Computed properties of CaSnC4N4S4 (C2)

This crystal was derived from PbC2N2S2 (C2/c) by replacing 50% of the Pb by Ba in an ordered pattern, then replacing Ba by Ca, then replacing Pb by Sn.

We optimised the atoms and lattice with plane-wave HSE06 in our DFT code, keeping the symmetry. For comparison we relaxed it with r2SCAN (our DFT code) and the machine-learned potential PET-OMAD-S.

Computing times, on virtual CPUs of a shared AMD EPYC server
Method | k-points | One run
HSE06 (our DFT code) | 3×3×2 | 79 s on 1 CPU
r2SCAN (our DFT code) | 5×5×4 | 75 s on 1 CPU
SCAN (VASP) | 5×5×4 | not given
DSH (VASP) | 3×3×2 | not given
PET-OMAD-S | n/a | under 1 s on 1 CPU
One run is the wall time to compute the 14-atom cell from scratch, at fixed geometry with those k-points, plus any analysis of its bands, orbitals and charges, which differs between methods. One run of DSH (VASP) leaves out the run for its permittivity. Semilocal runs correct the energies, forces and stresses of HSE06 (our DFT code) for a coarse k-mesh, and a single run's time leaves them out.

The formation energy's elemental references include diamond-cubic C and the S8 molecule. The HSE06 k-mesh is coarse, which can put its gap about 0.05 eV off.

data_CaSnC4N4S4
_symmetry_space_group_name_H-M 'C2'
_symmetry_Int_Tables_number 5
_cell_length_a 10.196
_cell_length_b 6.452
_cell_length_c 8.123
_cell_angle_alpha 90
_cell_angle_beta 90.05
_cell_angle_gamma 90
loop_
_atom_site_label
_atom_site_fract_x
_atom_site_fract_y
_atom_site_fract_z
C1 0.3915 0.1281 0.1613
C2 0.1222 0.3583 0.353
N1 0.4424 0.2584 0.2369
N2 0.0614 0.2131 0.3086
S1 0.2941 0.0552 0.5836
S2 0.3125 0.9497 0.0566
Ca1 0 0.9151 0.5
Sn1 0 0.1594 0

Property | Method and value
Band gap (eV) | HSE06 gives 3.59, r2SCAN gives 2.82
Formation energy (eV/atom) | HSE06 gives −0.112, r2SCAN gives −0.221, PET-OMAD-S gives −0.136
Volume per atom (Å³) | HSE06 gives 19.08, r2SCAN gives 18.14, PET-OMAD-S gives 17.06
Bulk modulus (GPa) | PET-OMAD-S gives 29
Harmonic-mean electron mass (m_e) | r2SCAN gives 0.791

In HSE06 the gap is indirect.

At 0 K, HSE06 finds it unstable, with imaginary vibration at the zone centre (down to 32i cm⁻¹), though PBEsol in our DFT code finds no imaginary vibration at the zone centre.